Relaxed structures: NaMgAs

Biaxial strain was applied to NaMgAs in the (001) plane. Positive strain is tensile. The atoms and the rest of the lattice relaxed, so that the only stress is the imposed one.

NaMgAs (P4/nmm), -0.75% biaxial strain in the (001) plane, relaxed in PBEsol (Quantum ESPRESSO):
{"group": "P4/nmm", "origin": 2, "cell": {"a": 4.349, "c": 7.161}, "sites": [["As", "2c", 0.25, 0.25, 0.2188], ["Mg", "2a", 0.25, 0.75, 0], ["Na", "2c", 0.25, 0.25, 0.6338]]}

NaMgAs (P4/nmm), -1.5% biaxial strain in the (001) plane, relaxed in PBEsol (Quantum ESPRESSO):
{"group": "P4/nmm", "origin": 2, "cell": {"a": 4.316, "c": 7.191}, "sites": [["As", "2c", 0.25, 0.25, 0.2197], ["Mg", "2a", 0.25, 0.75, 0], ["Na", "2c", 0.25, 0.25, 0.6339]]}

NaMgAs (P4/nmm), -2.25% biaxial strain in the (001) plane, relaxed in PBEsol (Quantum ESPRESSO):
{"group": "P4/nmm", "origin": 2, "cell": {"a": 4.283, "c": 7.222}, "sites": [["As", "2c", 0.25, 0.25, 0.2207], ["Mg", "2a", 0.25, 0.75, 0], ["Na", "2c", 0.25, 0.25, 0.6339]]}

NaMgAs (P4/nmm), -2.25% biaxial strain in the (001) plane, other dimensions held, relaxed in PBEsol (Quantum ESPRESSO):
{"group": "P4/nmm", "origin": 2, "cell": {"a": 4.283, "c": 7.129}, "sites": [["As", "2c", 0.25, 0.25, 0.2218], ["Mg", "2a", 0.25, 0.75, 0], ["Na", "2c", 0.25, 0.25, 0.6342]]}
